Relaxed structures from a DFT study of Pt on Ga's site in Ga2O3 (R-3c)

They can include metastable forms and reference structures, such as a clean host or a free molecule. Learned potentials proposed many of the starting structures, and made any amorphous part.

A periodic cell (Ga31O48Pt, charge +1), relaxed in r2SCAN:
80
Lattice="-4.9855 -8.6352 0 -9.971 0 0 -4.9855 -2.8784 -8.9624" pbc="T T T"
Ga -14.954 -8.636 -8.681
Ga -9.984 -8.62 -8.684
Ga -12.44 -4.313 -8.686
Ga -7.481 -4.341 -8.685
O -13.979 -10.081 -7.854
O -16.693 -8.755 -7.854
O -14.191 -7.068 -7.854
O -11.477 -5.756 -7.852
O -8.981 -10.041 -7.844
O -11.711 -8.771 -7.845
O -9.217 -7.064 -7.849
O -6.485 -5.76 -7.847
O -14.17 -4.473 -7.843
O -9.21 -4.451 -7.85
O -6.756 -2.759 -7.846
O -11.709 -2.74 -7.844
Ga -12.448 -7.192 -7.024
Ga -7.486 -7.187 -7.023
Ga -9.97 -2.894 -7.023
Pt -4.986 -2.881 -6.888
Ga -12.522 -10.05 -6.447
Ga -17.395 -10.036 -6.447
Ga -14.945 -5.823 -6.446
Ga -9.968 -5.759 -6.436
O -15.694 -10.205 -5.606
O -10.765 -10.194 -5.582
O -13.229 -8.496 -5.604
O -8.232 -8.509 -5.607
O -15.94 -7.212 -5.603
O -10.948 -7.197 -5.606
O -13.217 -5.89 -5.607
O -8.231 -5.888 -5.607
O -10.727 -4.193 -5.608
O -5.727 -4.229 -5.581
O -8.456 -2.879 -5.606
O -13.416 -2.85 -5.581
Ga -14.954 -8.637 -4.76
Ga -9.949 -8.603 -4.765
Ga -12.444 -4.352 -4.765
Ga -7.512 -4.319 -4.764
Ga -12.461 -7.207 -4.189
Ga -7.467 -7.193 -4.188
Ga -9.976 -2.874 -4.188
Ga -4.982 -2.878 -4.053
O -11.472 -8.646 -3.378
O -6.494 -8.633 -3.36
O -14.194 -7.328 -3.359
O -9.204 -7.323 -3.363
O -11.708 -5.635 -3.362
O -6.716 -5.615 -3.376
O -8.994 -4.312 -3.363
O -3.998 -4.333 -3.361
O -11.717 -3.011 -3.377
O -6.733 -3.006 -3.36
O -9.218 -1.309 -3.359
O -4.217 -1.299 -3.36
Ga -9.968 -5.758 -2.544
Ga -4.987 -5.773 -2.534
Ga -7.486 -1.428 -2.535
Ga -2.476 -1.439 -2.535
Ga -14.955 -8.637 -1.939
Ga -9.963 -8.633 -1.941
Ga -12.461 -4.328 -1.941
Ga -7.482 -4.316 -1.941
O -13.215 -8.765 -1.121
O -8.228 -8.769 -1.121
O -10.722 -7.069 -1.13
O -5.744 -7.069 -1.121
O -13.446 -5.762 -1.119
O -8.46 -5.755 -1.129
O -10.725 -4.455 -1.131
O -5.74 -4.447 -1.133
O -3.25 -2.756 -1.133
O -8.233 -2.745 -1.121
O -10.949 -1.445 -1.121
O -5.96 -1.441 -1.132
Ga -12.453 -7.197 -0.318
Ga -7.481 -7.189 -0.32
Ga -9.973 -2.889 -0.319
Ga -4.984 -2.881 -0.298

A periodic cell (Ga31O48Pt, charge +3, atomic moments summing to 1.8 μB), relaxed in r2SCAN:
80
Lattice="-4.9855 -8.6352 0 -9.971 0 0 -4.9855 -2.8784 -8.9624" pbc="T T T"
Ga -14.948 -8.633 -8.678
Ga -10.013 -8.599 -8.713
Ga -7.495 -4.384 -8.707
Ga -12.409 -4.303 -8.709
O -13.953 -10.09 -7.859
O -16.704 -8.769 -7.859
O -9.228 -7.075 -7.854
O -14.192 -7.041 -7.862
O -11.481 -5.742 -7.853
O -9.204 -4.461 -7.852
O -9.051 -10.087 -7.826
O -11.718 -8.787 -7.834
O -6.465 -5.763 -7.842
O -14.19 -4.379 -7.835
O -6.67 -2.815 -7.845
O -11.716 -2.726 -7.843
Ga -12.448 -7.176 -7.025
Ga -7.5 -7.193 -7.029
Ga -9.956 -2.904 -7.033
Pt -4.983 -2.878 -6.855
Ga -17.329 -10.032 -6.429
Ga -12.55 -9.997 -6.425
Ga -14.963 -5.867 -6.422
Ga -9.971 -5.76 -6.428
O -15.651 -10.211 -5.602
O -10.77 -10.218 -5.584
O -13.242 -8.463 -5.598
O -8.253 -8.541 -5.64
O -15.963 -7.239 -5.601
O -10.956 -7.199 -5.608
O -13.229 -5.866 -5.624
O -8.229 -5.899 -5.611
O -10.72 -4.18 -5.608
O -5.716 -4.224 -5.592
O -8.416 -2.882 -5.643
O -13.417 -2.836 -5.607
Ga -9.952 -8.592 -4.753
Ga -12.435 -4.358 -4.753
Ga -7.522 -4.329 -4.758
Ga -14.955 -8.635 -4.739
Ga -12.463 -7.204 -4.18
Ga -7.468 -7.19 -4.178
Ga -9.98 -2.873 -4.178
Ga -4.989 -2.882 -3.98
O -11.471 -8.649 -3.378
O -6.502 -8.638 -3.356
O -14.197 -7.328 -3.35
O -9.198 -7.328 -3.364
O -11.712 -5.64 -3.359
O -6.716 -5.61 -3.383
O -8.995 -4.303 -3.366
O -3.998 -4.342 -3.366
O -11.723 -3.012 -3.382
O -6.746 -3.002 -3.364
O -9.215 -1.31 -3.352
O -4.211 -1.298 -3.367
Ga -9.966 -5.757 -2.555
Ga -4.995 -5.777 -2.54
Ga -7.488 -1.423 -2.537
Ga -2.473 -1.445 -2.54
Ga -14.962 -8.632 -1.942
Ga -9.948 -8.635 -1.941
Ga -12.467 -4.341 -1.942
Ga -7.491 -4.301 -1.944
O -8.21 -8.775 -1.099
O -13.225 -8.74 -1.097
O -10.689 -7.071 -1.133
O -5.758 -7.076 -1.104
O -13.458 -5.777 -1.1
O -8.468 -5.73 -1.133
O -10.74 -4.474 -1.132
O -5.748 -4.441 -1.144
O -3.251 -2.766 -1.143
O -8.24 -2.722 -1.104
O -10.936 -1.446 -1.103
O -5.955 -1.438 -1.141
Ga -12.401 -7.181 -0.353
Ga -9.985 -2.925 -0.354
Ga -7.508 -7.159 -0.349
Ga -4.985 -2.881 -0.302

A periodic cell (Ga31O48Pt, charge -1), relaxed in r2SCAN:
80
Lattice="-4.9855 -8.6352 0 -9.971 0 0 -4.9855 -2.8784 -8.9624" pbc="T T T"
Ga -14.912 -8.615 -8.653
Ga -9.951 -8.599 -8.676
Ga -12.451 -4.289 -8.676
Ga -7.495 -4.335 -8.68
O -8.761 -9.777 -7.918
O -14.167 -4.535 -7.899
O -6.833 -2.755 -7.888
O -11.688 -2.737 -7.856
O -13.976 -10.081 -7.835
O -16.577 -8.698 -7.824
O -11.701 -8.75 -7.844
O -14.192 -7.051 -7.825
O -9.197 -7.012 -7.839
O -11.481 -5.745 -7.843
O -6.5 -5.736 -7.811
O -9.224 -4.433 -7.841
Ga -12.467 -7.181 -7.015
Ga -7.463 -7.203 -7.004
Ga -9.978 -2.88 -7.012
Pt -5.033 -2.947 -6.958
Ga -17.452 -10.054 -6.482
Ga -12.499 -10.074 -6.448
Ga -9.969 -5.764 -6.428
Ga -14.99 -5.702 -6.377
O -15.717 -10.209 -5.604
O -10.788 -10.219 -5.586
O -13.233 -8.511 -5.602
O -8.23 -8.512 -5.577
O -15.954 -7.215 -5.582
O -10.949 -7.212 -5.608
O -13.208 -5.889 -5.602
O -8.258 -5.904 -5.569
O -10.721 -4.197 -5.601
O -13.404 -2.893 -5.613
O -8.456 -2.895 -5.584
O -5.745 -4.545 -5.09
Ga -9.967 -8.653 -4.782
Ga -14.968 -8.633 -4.777
Ga -12.451 -4.332 -4.767
Ga -7.533 -4.352 -4.702
Ga -12.467 -7.198 -4.193
Ga -7.479 -7.21 -4.166
Ga -9.974 -2.864 -4.188
Ga -5.021 -2.948 -4.186
O -11.491 -8.644 -3.377
O -14.206 -7.319 -3.37
O -9.232 -7.339 -3.358
O -11.686 -5.635 -3.381
O -11.698 -2.992 -3.37
O -9.22 -1.301 -3.357
O -4.248 -1.341 -3.383
O -6.494 -8.648 -3.348
O -9.014 -4.312 -3.342
O -3.947 -4.291 -3.313
O -6.746 -3.002 -3.309
O -6.818 -5.727 -3.166
Ga -4.992 -5.737 -2.567
Ga -9.972 -5.766 -2.527
Ga -7.489 -1.434 -2.527
Ga -2.507 -1.437 -2.544
Ga -9.983 -8.632 -1.959
Ga -12.449 -4.292 -1.954
Ga -14.954 -8.627 -1.923
Ga -7.48 -4.323 -1.902
O -8.248 -8.755 -1.152
O -13.429 -5.716 -1.197
O -13.203 -8.747 -1.13
O -10.725 -7.06 -1.133
O -5.712 -7.07 -1.085
O -8.481 -5.75 -1.077
O -10.722 -4.43 -1.132
O -5.732 -4.429 -1.105
O -8.234 -2.751 -1.12
O -3.247 -2.73 -1.116
O -10.956 -1.442 -1.12
O -5.96 -1.43 -1.121
Ga -7.461 -7.195 -0.316
Ga -12.455 -7.129 -0.321
Ga -9.972 -2.88 -0.286
Ga -4.985 -2.862 -0.288

A periodic cell (Ga31O48Pt, atomic moments summing to 1 μB), relaxed in r2SCAN:
80
Lattice="-4.9855 -8.6352 0 -9.971 0 0 -4.9855 -2.8784 -8.9624" pbc="T T T"
Ga -14.97 -8.623 -8.674
Ga -9.988 -8.628 -8.681
Ga -12.435 -4.32 -8.689
Ga -7.508 -4.331 -8.684
O -8.942 -10.017 -7.873
O -11.715 -8.758 -7.853
O -11.48 -5.765 -7.851
O -14.15 -4.513 -7.876
O -6.938 -2.722 -7.9
O -14.035 -10.049 -7.844
O -16.694 -8.755 -7.843
O -14.192 -7.067 -7.85
O -9.217 -7.066 -7.848
O -6.496 -5.754 -7.848
O -9.241 -4.455 -7.849
O -11.715 -2.751 -7.834
Ga -12.453 -7.196 -7.021
Ga -7.481 -7.192 -7.023
Ga -9.974 -2.882 -7.016
Pt -4.974 -2.885 -6.938
Ga -12.506 -10.066 -6.467
Ga -17.419 -10.068 -6.417
Ga -14.939 -5.804 -6.445
Ga -9.966 -5.759 -6.435
O -15.689 -10.206 -5.592
O -10.759 -10.176 -5.6
O -13.222 -8.503 -5.606
O -8.231 -8.503 -5.607
O -15.932 -7.209 -5.605
O -10.946 -7.194 -5.606
O -13.208 -5.886 -5.599
O -8.226 -5.886 -5.61
O -10.708 -4.2 -5.592
O -5.723 -4.241 -5.584
O -8.458 -2.876 -5.596
O -13.297 -2.816 -5.409
Ga -14.95 -8.639 -4.768
Ga -9.955 -8.617 -4.777
Ga -7.49 -4.315 -4.776
Ga -12.42 -4.343 -4.74
Ga -12.462 -7.205 -4.192
Ga -7.47 -7.197 -4.193
Ga -9.965 -2.874 -4.18
Ga -4.942 -2.882 -4.145
O -11.481 -8.644 -3.377
O -6.493 -8.635 -3.365
O -14.193 -7.329 -3.36
O -9.21 -7.314 -3.376
O -11.701 -5.64 -3.357
O -6.713 -5.626 -3.374
O -8.982 -4.319 -3.363
O -6.702 -3.011 -3.376
O -9.209 -1.308 -3.355
O -4.235 -1.295 -3.355
O -3.995 -4.335 -3.34
O -11.664 -3.016 -3.3
Ga -9.963 -5.758 -2.54
Ga -4.981 -5.769 -2.533
Ga -7.475 -1.447 -2.543
Ga -2.489 -1.438 -2.541
Ga -9.982 -8.634 -1.959
Ga -7.474 -4.326 -1.954
Ga -14.956 -8.637 -1.936
Ga -12.46 -4.321 -1.933
O -8.258 -8.769 -1.166
O -13.213 -8.769 -1.124
O -10.732 -7.07 -1.135
O -5.749 -7.069 -1.125
O -13.441 -5.758 -1.124
O -8.462 -5.759 -1.133
O -10.723 -4.457 -1.116
O -5.743 -4.449 -1.13
O -8.231 -2.76 -1.141
O -3.257 -2.755 -1.122
O -10.957 -1.43 -1.109
O -5.966 -1.446 -1.132
Ga -12.456 -7.197 -0.308
Ga -7.507 -7.208 -0.321
Ga -9.972 -2.878 -0.318
Ga -4.99 -2.885 -0.3

A periodic cell (Ga31O48Pt, charge +2, atomic moments summing to 0.9 μB), relaxed in r2SCAN:
80
Lattice="-4.9855 -8.6352 0 -9.971 0 0 -4.9855 -2.8784 -8.9624" pbc="T T T"
Ga -14.955 -8.637 -8.679
Ga -10.001 -8.606 -8.694
Ga -7.488 -4.371 -8.702
Ga -12.423 -4.305 -8.696
O -13.961 -10.086 -7.856
O -16.704 -8.765 -7.859
O -14.192 -7.057 -7.859
O -9.222 -7.068 -7.851
O -11.477 -5.748 -7.853
O -9.203 -4.454 -7.851
O -9.028 -10.072 -7.85
O -11.719 -8.781 -7.837
O -6.476 -5.763 -7.84
O -14.17 -4.426 -7.838
O -6.696 -2.797 -7.841
O -11.712 -2.729 -7.839
Ga -12.447 -7.181 -7.025
Ga -7.494 -7.192 -7.024
Ga -9.962 -2.898 -7.028
Pt -4.989 -2.88 -6.868
Ga -17.365 -10.032 -6.436
Ga -12.536 -10.018 -6.427
Ga -14.956 -5.848 -6.436
Ga -9.967 -5.758 -6.433
O -15.674 -10.208 -5.605
O -10.766 -10.199 -5.584
O -13.237 -8.475 -5.6
O -8.239 -8.524 -5.622
O -15.951 -7.226 -5.602
O -10.952 -7.195 -5.607
O -13.223 -5.876 -5.619
O -8.228 -5.891 -5.607
O -10.724 -4.186 -5.609
O -5.718 -4.226 -5.587
O -8.431 -2.882 -5.628
O -13.425 -2.847 -5.598
Ga -9.948 -8.595 -4.763
Ga -12.44 -4.356 -4.763
Ga -7.517 -4.323 -4.757
Ga -14.956 -8.636 -4.748
Ga -12.462 -7.206 -4.183
Ga -7.467 -7.194 -4.185
Ga -9.978 -2.874 -4.186
Ga -4.988 -2.875 -4.012
O -11.468 -8.648 -3.382
O -6.495 -8.635 -3.356
O -14.196 -7.327 -3.353
O -9.2 -7.324 -3.362
O -11.712 -5.637 -3.361
O -6.716 -5.613 -3.379
O -8.996 -4.307 -3.363
O -4.001 -4.337 -3.367
O -11.722 -3.013 -3.384
O -6.741 -3.001 -3.36
O -9.215 -1.312 -3.359
O -4.21 -1.297 -3.363
Ga -9.969 -5.757 -2.55
Ga -4.993 -5.775 -2.535
Ga -7.487 -1.421 -2.535
Ga -2.469 -1.443 -2.538
Ga -14.956 -8.637 -1.94
Ga -9.954 -8.632 -1.943
Ga -12.465 -4.336 -1.944
Ga -7.488 -4.305 -1.942
O -13.217 -8.756 -1.115
O -8.214 -8.77 -1.106
O -10.707 -7.071 -1.131
O -5.755 -7.077 -1.108
O -13.455 -5.77 -1.108
O -8.467 -5.738 -1.132
O -10.735 -4.465 -1.131
O -5.746 -4.445 -1.137
O -3.252 -2.763 -1.141
O -8.237 -2.733 -1.108
O -10.941 -1.45 -1.113
O -5.954 -1.438 -1.137
Ga -12.431 -7.194 -0.337
Ga -7.501 -7.166 -0.336
Ga -9.98 -2.911 -0.334
Ga -4.984 -2.881 -0.3

A periodic cell (Ga75O114Pt, charge +1), relaxed in r2SCAN:
190
Lattice="7.4783 10.0743 4.4812 12.4638 -1.4392 -4.4812 -4.9855 11.5135 -4.4812" pbc="T T T"
O 8.259 8.486 -7.84
O 5.713 10.194 -7.84
O 8.463 11.543 -7.839
Pt 7.476 10.072 -6.883
Ga 7.486 7.13 -6.445
Ga 4.925 11.54 -6.444
Ga 10.024 11.553 -6.444
O 9.213 4.45 -5.606
O 6.494 5.743 -5.601
O 11.481 5.761 -5.601
O 4.232 7.068 -5.603
O 9.21 7.068 -5.604
O 6.733 8.726 -5.582
O 1.741 8.764 -5.602
O 11.705 8.765 -5.603
O 4.009 10.077 -5.603
O 9.017 10.103 -5.582
O 1.741 11.383 -5.606
O 6.685 11.393 -5.582
O 11.722 11.387 -5.601
O 4.219 13.092 -5.601
O 9.215 13.076 -5.604
O 6.498 14.389 -5.603
O 11.481 14.388 -5.606
O 9.212 15.697 -5.602
Ga 7.479 4.308 -4.772
Ga 12.464 4.321 -4.78
Ga 0.004 8.633 -4.779
Ga 4.947 8.635 -4.762
Ga 9.991 8.602 -4.762
Ga 2.484 12.956 -4.772
Ga 7.497 12.987 -4.761
Ga 12.472 12.958 -4.772
Ga 9.967 17.268 -4.779
Ga 12.446 1.456 -4.201
Ga 9.969 5.746 -4.186
Ga 4.984 5.754 -4.186
Ga -2.468 10.081 -4.202
Ga 2.485 10.082 -4.186
Ga 12.467 10.075 -4.185
Ga 4.984 14.394 -4.186
Ga 9.981 14.395 -4.186
Ga 12.458 18.685 -4.202
Ga 7.479 10.074 -4.052
O 8.455 -0.01 -3.369
O 10.719 1.303 -3.357
O 8.234 3.004 -3.361
O 13.215 3.008 -3.362
O 5.966 4.318 -3.361
O 10.951 4.315 -3.364
O 3.251 5.63 -3.361
O 8.234 5.624 -3.361
O 13.218 5.627 -3.361
O 0.757 7.328 -3.361
O 5.747 7.336 -3.374
O 10.724 7.32 -3.359
O -1.509 8.639 -3.363
O 3.471 8.641 -3.359
O 8.462 8.623 -3.361
O 13.441 8.635 -3.361
O 0.755 9.947 -3.364
O 5.73 9.948 -3.361
O 10.715 9.945 -3.374
O 3.247 11.645 -3.361
O 13.219 11.643 -3.361
O -1.739 11.654 -3.356
O 8.243 11.652 -3.361
O 5.972 12.942 -3.374
O 0.977 12.955 -3.361
O 10.954 12.953 -3.362
O -1.743 14.271 -3.369
O 3.25 14.262 -3.361
O 8.241 14.262 -3.359
O 13.224 14.264 -3.361
O 5.743 15.958 -3.361
O 10.729 15.961 -3.364
O 15.723 15.962 -3.37
O 8.46 17.268 -3.361
O 13.454 17.266 -3.358
O 10.729 18.576 -3.363
Ga 4.986 2.88 -2.537
Ga 9.969 2.886 -2.536
Ga 14.951 2.892 -2.541
Ga -2.478 7.194 -2.541
Ga 2.491 7.194 -2.533
Ga 7.476 7.181 -2.525
Ga 12.466 7.195 -2.533
Ga 0.008 11.511 -2.536
Ga 4.974 11.523 -2.525
Ga 9.985 11.519 -2.525
Ga 14.955 11.513 -2.537
Ga 2.494 15.83 -2.537
Ga 7.478 15.833 -2.533
Ga 12.458 15.826 -2.536
Ga 9.962 20.137 -2.541
Ga 4.989 0.001 -1.951
Ga 17.447 12.955 -1.951
Ga -0.001 17.266 -1.951
Ga 2.493 4.32 -1.946
Ga 7.477 4.314 -1.945
Ga 12.46 4.32 -1.95
Ga 0.004 8.636 -1.949
Ga 4.982 8.632 -1.933
Ga 9.975 8.633 -1.933
Ga 14.954 8.634 -1.946
Ga 2.491 12.955 -1.945
Ga 7.477 12.957 -1.933
Ga 12.467 12.953 -1.945
Ga 4.987 17.268 -1.946
Ga 9.97 17.266 -1.949
O 4.234 1.568 -1.122
O 1.509 2.878 -1.117
O 6.496 2.88 -1.119
O -0.759 4.189 -1.122
O 4.228 4.187 -1.12
O 9.215 4.189 -1.122
O 1.735 5.887 -1.12
O 6.72 5.886 -1.122
O 11.706 5.886 -1.122
O 16.693 5.882 -1.122
O 4.004 7.195 -1.121
O 8.989 7.196 -1.119
O 13.976 7.194 -1.12
O 1.738 8.506 -1.122
O 6.724 8.508 -1.126
O 11.708 8.505 -1.122
O 16.695 8.502 -1.118
O 4.229 10.205 -1.119
O 9.211 10.204 -1.126
O 14.201 10.202 -1.12
O 1.513 11.512 -1.121
O 6.499 11.51 -1.126
O 11.483 11.512 -1.122
O 16.467 11.518 -1.122
O 4.231 12.824 -1.122
O 9.216 12.822 -1.119
O 14.201 12.82 -1.12
O 1.739 14.522 -1.119
O 6.722 14.522 -1.122
O 11.706 14.52 -1.122
O 4.005 15.832 -1.12
O 8.991 15.83 -1.122
O 1.734 17.136 -1.122
O 6.724 17.141 -1.12
O 4.23 18.841 -1.118
O 6.501 20.151 -1.122
Ga 2.502 1.44 -0.319
Ga 4.983 5.756 -0.296
Ga 9.971 5.756 -0.293
Ga 2.493 10.074 -0.293
Ga 7.478 10.074 -0.287
Ga 12.466 10.072 -0.296
Ga 17.444 10.082 -0.319
Ga 4.986 14.394 -0.296
Ga 9.971 14.392 -0.293
Ga 2.488 18.7 -0.319
Ga 4.988 2.884 0.291
Ga 2.49 7.198 0.296
Ga 7.479 7.194 0.298
Ga 12.463 7.192 0.296
Ga 4.984 11.514 0.298
Ga 9.972 11.515 0.298
Ga 14.951 11.513 0.291
Ga 2.497 15.826 0.291
Ga 7.482 15.832 0.295
O 5.741 4.449 1.119
O 3.473 5.76 1.119
O 8.46 5.756 1.122
O 5.742 7.068 1.12
O 10.727 7.065 1.121
O 3.248 8.766 1.121
O 8.232 8.766 1.123
O 13.217 8.763 1.12
O 5.968 10.076 1.123
O 10.95 10.074 1.119
O 3.249 11.383 1.122
O 8.236 11.381 1.123
O 13.219 11.383 1.119
O 5.743 13.081 1.12
O 10.727 13.083 1.122
O 3.475 14.391 1.119
O 8.46 14.392 1.121
O 5.745 15.7 1.119
Ga 4.985 8.636 1.939
Ga 9.97 8.634 1.939
Ga 7.48 12.952 1.939
Ga 7.478 10.074 2.54
O 6.498 8.635 3.368
O 9.215 9.944 3.368
O 6.722 11.642 3.367

A periodic cell (Ga75O114Pt, charge +3, atomic moments summing to 1.8 μB), relaxed in r2SCAN:
190
Lattice="7.4783 10.0743 4.4812 12.4638 -1.4392 -4.4812 -4.9855 11.5135 -4.4812" pbc="T T T"
O 5.795 10.135 -7.85
O 8.249 8.588 -7.845
O 8.392 11.502 -7.82
Pt 7.483 10.073 -6.867
Ga 7.474 7.088 -6.425
Ga 4.896 11.584 -6.432
Ga 10.075 11.561 -6.432
O 9.209 4.467 -5.612
O 6.487 5.724 -5.593
O 11.474 5.771 -5.606
O 4.239 7.063 -5.609
O 9.203 7.094 -5.626
O 6.747 8.729 -5.595
O 1.761 8.769 -5.605
O 11.705 8.772 -5.609
O 4.049 10.072 -5.641
O 9.015 10.117 -5.606
O 1.765 11.379 -5.61
O 6.679 11.365 -5.595
O 11.745 11.387 -5.594
O 4.211 13.112 -5.592
O 9.193 13.052 -5.636
O 6.496 14.382 -5.607
O 11.469 14.371 -5.612
O 9.21 15.682 -5.607
Ga 7.48 4.297 -4.762
Ga 12.463 4.335 -4.786
Ga 0.021 8.628 -4.786
Ga 2.479 12.964 -4.762
Ga 12.485 12.961 -4.761
Ga 9.957 17.257 -4.786
Ga 4.94 8.624 -4.749
Ga 10.003 8.596 -4.745
Ga 7.497 12.997 -4.742
Ga 12.422 1.481 -4.234
Ga 4.983 5.749 -4.178
Ga 9.971 5.74 -4.185
Ga -2.426 10.091 -4.23
Ga 2.48 10.086 -4.182
Ga 12.475 10.072 -4.178
Ga 4.984 14.401 -4.179
Ga 9.991 14.399 -4.185
Ga 12.444 18.645 -4.222
Ga 7.477 10.068 -3.971
O 8.483 -0.023 -3.378
O 8.237 2.999 -3.361
O 13.209 2.997 -3.37
O 5.971 4.319 -3.355
O 10.954 4.309 -3.369
O 3.25 5.632 -3.359
O 8.237 5.623 -3.366
O 13.217 5.619 -3.363
O 0.757 7.335 -3.365
O 5.751 7.341 -3.381
O 10.722 7.316 -3.36
O 3.473 8.648 -3.365
O 8.467 8.613 -3.363
O 13.443 8.63 -3.359
O -1.511 8.651 -3.368
O 0.751 9.949 -3.369
O 10.713 9.942 -3.382
O 5.721 9.952 -3.365
O 3.251 11.643 -3.369
O 13.221 11.643 -3.355
O -1.744 11.67 -3.358
O 8.253 11.652 -3.367
O 5.979 12.938 -3.382
O 0.977 12.958 -3.36
O 10.955 12.952 -3.369
O -1.758 14.256 -3.379
O 3.252 14.261 -3.354
O 8.25 14.257 -3.362
O 13.231 14.264 -3.361
O 5.75 15.959 -3.359
O 10.739 15.963 -3.37
O 15.725 15.993 -3.378
O 8.468 17.266 -3.363
O 13.48 17.264 -3.354
O 10.737 18.568 -3.368
O 10.715 1.282 -3.348
Ga 14.944 2.895 -2.553
Ga 9.968 20.126 -2.553
Ga 4.993 2.882 -2.542
Ga 9.967 2.897 -2.533
Ga -2.468 7.2 -2.548
Ga 2.49 7.198 -2.534
Ga 7.476 7.17 -2.518
Ga 12.468 7.19 -2.534
Ga 0.023 11.511 -2.529
Ga 4.969 11.531 -2.517
Ga 9.999 11.519 -2.518
Ga 14.956 11.513 -2.54
Ga 2.499 15.828 -2.539
Ga 7.485 15.833 -2.533
Ga 12.456 15.813 -2.529
Ga 5.013 -0.004 -1.964
Ga 12.455 4.319 -1.95
Ga 17.443 12.972 -1.964
Ga -0.012 17.253 -1.962
Ga 9.976 17.259 -1.951
Ga 2.493 4.323 -1.948
Ga 7.481 4.314 -1.939
Ga 0.009 8.641 -1.948
Ga 4.981 8.63 -1.921
Ga 9.984 8.629 -1.92
Ga 14.955 8.63 -1.947
Ga 2.492 12.957 -1.938
Ga 7.481 12.961 -1.918
Ga 12.472 12.951 -1.938
Ga 4.994 17.27 -1.946
O 4.265 1.564 -1.129
O 1.502 2.868 -1.104
O 6.498 2.884 -1.118
O -0.763 4.194 -1.129
O 4.224 4.181 -1.115
O 9.219 4.192 -1.12
O 1.734 5.887 -1.123
O 6.721 5.888 -1.12
O 11.709 5.886 -1.121
O 16.695 5.875 -1.127
O 4.005 7.194 -1.123
O 8.989 7.197 -1.115
O 13.98 7.19 -1.123
O 1.74 8.507 -1.123
O 6.727 8.512 -1.128
O 11.714 8.505 -1.12
O 16.709 8.494 -1.104
O 4.236 10.207 -1.117
O 9.213 10.201 -1.128
O 14.214 10.199 -1.115
O 1.52 11.511 -1.121
O 6.505 11.508 -1.129
O 11.487 11.508 -1.121
O 16.465 11.535 -1.128
O 4.235 12.826 -1.123
O 9.219 12.818 -1.117
O 14.202 12.816 -1.118
O 1.745 14.524 -1.118
O 6.724 14.525 -1.123
O 11.707 14.517 -1.121
O 4.006 15.844 -1.114
O 8.994 15.828 -1.122
O 1.722 17.122 -1.127
O 6.729 17.145 -1.122
O 4.232 18.862 -1.106
O 6.509 20.153 -1.13
Ga 2.551 1.461 -0.354
Ga 17.422 10.101 -0.351
Ga 2.485 18.666 -0.352
Ga 4.982 5.753 -0.303
Ga 9.973 5.756 -0.293
Ga 2.495 10.074 -0.293
Ga 7.482 10.074 -0.288
Ga 12.474 10.071 -0.303
Ga 4.988 14.4 -0.302
Ga 9.975 14.392 -0.292
Ga 5 2.892 0.291
Ga 2.487 7.197 0.292
Ga 7.482 7.192 0.297
Ga 12.469 7.187 0.292
Ga 4.984 11.515 0.297
Ga 9.977 11.516 0.296
Ga 14.95 11.513 0.288
Ga 2.502 15.823 0.292
Ga 7.487 15.837 0.293
O 5.742 4.451 1.121
O 3.473 5.759 1.115
O 8.464 5.762 1.131
O 5.748 7.069 1.124
O 10.732 7.061 1.122
O 3.247 8.765 1.121
O 8.238 8.767 1.132
O 13.223 8.759 1.116
O 5.969 10.073 1.128
O 10.951 10.077 1.126
O 3.254 11.38 1.129
O 8.237 11.383 1.127
O 13.225 11.378 1.118
O 5.742 13.081 1.118
O 10.727 13.081 1.129
O 3.479 14.395 1.118
O 8.463 14.394 1.122
O 5.748 15.705 1.115
Ga 4.98 8.63 1.92
Ga 9.983 8.63 1.918
Ga 7.476 12.959 1.918
Ga 7.478 10.08 2.525
O 6.519 8.634 3.383
O 9.208 9.974 3.391
O 6.712 11.635 3.377
